Computed properties of W2Mo4AlGa (P-1)

This crystal was modelled from WMo2Al (P42/mmc) by replacing 50% of the Al by Ga in an ordered pattern, then rearranging the Ga and Al atoms into a pattern of space group P-1.

How was it computed?
We optimised the atoms and lattice with plane-wave r2SCAN in our DFT code, keeping the symmetry. We then ran the hybrid HSE06 (our DFT code) on the result. For comparison we relaxed it with the machine-learned potential SevenNet-0.

Computing times, on virtual CPUs of a shared AMD EPYC server
Method | k-points | One run
r2SCAN (our DFT code) | 5×5×4 | 4 min on 4 CPUs
r2SCAN (VASP) | 5×5×4 | not given
r2SCAN+SOC (our DFT code) | 5×5×4 | 3.7 min on 8 CPUs
HSE06 (our DFT code) | 5×5×4 | 3 min on 12 CPUs
SevenNet-0 | n/a | under 1 s on 1 CPU
One run is the wall time to compute the 24-atom cell from scratch, at fixed geometry with those k-points, plus any analysis of its bands, orbitals and charges, which differs between methods.

HSE06 tends to make a metal's bands too wide and its moments too large, so a GGA is often nearer to measurement. The density of states is a broadened average over interpolated bands, and can be 20% or more from the value at the Fermi level itself. The k-mesh alone can make changes of about 3% in the density of states, so its trend here is hardly resolved.

Where are the atoms?
The crystal is triclinic, P-1 (No. 2), with a = 6.976 Å, b = 7.018 Å, c = 8.575 Å, α = 89.4°, β = 90.0°, γ = 60.2°. Its sites are Ga 2i (0.167, 0.167, 0.834), 1e (1/2, 1/2, 0); Al 1h (1/2, 1/2, 1/2), 2i (0.167, 0.167, 0.332); Mo 2i (0.167, 0.417, 0.083), 2i (0.500, 0.250, 0.250), 2i (0.833, 0.083, 0.417), 2i (0.250, 3/4, 0.250), 2i (0.417, 0.916, 0.084), 2i (0.083, 0.584, 0.417); W 2i (0.916, 0.167, 0.083), 2i (0.416, 0.166, 0.583), 2i (0.250, 0.499, 0.750).

What does the calculation predict?
Formation energy (eV/atom): r2SCAN gives −0.158, SevenNet-0 gives −0.213
Volume per atom (Å³): r2SCAN gives 15.18, SevenNet-0 gives 15.50
Bulk modulus (GPa): SevenNet-0 gives 254
Density of states within 0.4 eV of E_F (states/eV per atom): r2SCAN gives 0.42, HSE06 gives 0.36

It has no band gap in r2SCAN, and the states at the Fermi level are mainly Mo d and W d. It has none in HSE06 either.

What is known of its stability?
At 0 K, SevenNet-0 finds no imaginary vibration at the zone centre.